Relaxed structures: Fe3Ga

The amount of Be in Fe3Ga was varied, by putting it in place of one Fe atom in cells of 32, 16 and 8 atoms. In each cell the atoms and the lattice relaxed.

Be substituting for Fe in Fe3Ga (Pm-3m), 4.17% Be, spin-polarized, relaxed in PBEsol (our DFT code):
{"group": "P4/mmm", "cell": {"a": 7.183, "c": 7.162}, "sites": [["Be", "1a", 0, 0, 0], ["Fe", "1b", 0, 0, 0.5], ["Fe", "1c", 0.5, 0.5, 0], ["Fe", "1d", 0.5, 0.5, 0.5], ["Fe", "2e", 0, 0.5, 0.5], ["Fe", "2f", 0, 0.5, 0], ["Fe", "8s", 0, 0.2466, 0.2458], ["Fe", "8t", 0.2489, 0.5, 0.2498], ["Ga", "4j", 0.2505, 0.2505, 0], ["Ga", "4k", 0.2485, 0.2485, 0.5]]}

Be substituting for Fe in Fe3Ga (Pm-3m), 8.33% Be, spin-polarized, relaxed in PBEsol (our DFT code):
{"group": "I4/mmm", "cell": {"a": 7.187, "c": 7.086}, "sites": [["Be", "2a", 0, 0, 0], ["Fe", "2b", 0, 0, 0.5], ["Fe", "4c", 0, 0.5, 0], ["Fe", "16n", 0, 0.2473, 0.2455], ["Ga", "8h", 0.2475, 0.2475, 0.5]]}

Be substituting for Fe in Fe3Ga (Pm-3m), 16.7% Be, spin-polarized, relaxed in PBEsol (our DFT code):
{"group": "I4/mmm", "cell": {"a": 5.018, "c": 7.118}, "sites": [["Be", "2b", 0, 0, 0.5], ["Fe", "2a", 0, 0, 0], ["Fe", "8f", 0.25, 0.25, 0.25], ["Ga", "4c", 0, 0.5, 0]]}

Be substituting for Fe in Fe3Ga (Pm-3m), 16.7% Be, spin-polarized, relaxed in r2SCAN-L (VASP):
{"group": "I4/mmm", "cell": {"a": 5.068, "c": 7.243}, "sites": [["Be", "2b", 0, 0, 0.5], ["Fe", "2a", 0, 0, 0], ["Fe", "8f", 0.25, 0.25, 0.25], ["Ga", "4c", 0, 0.5, 0]]}
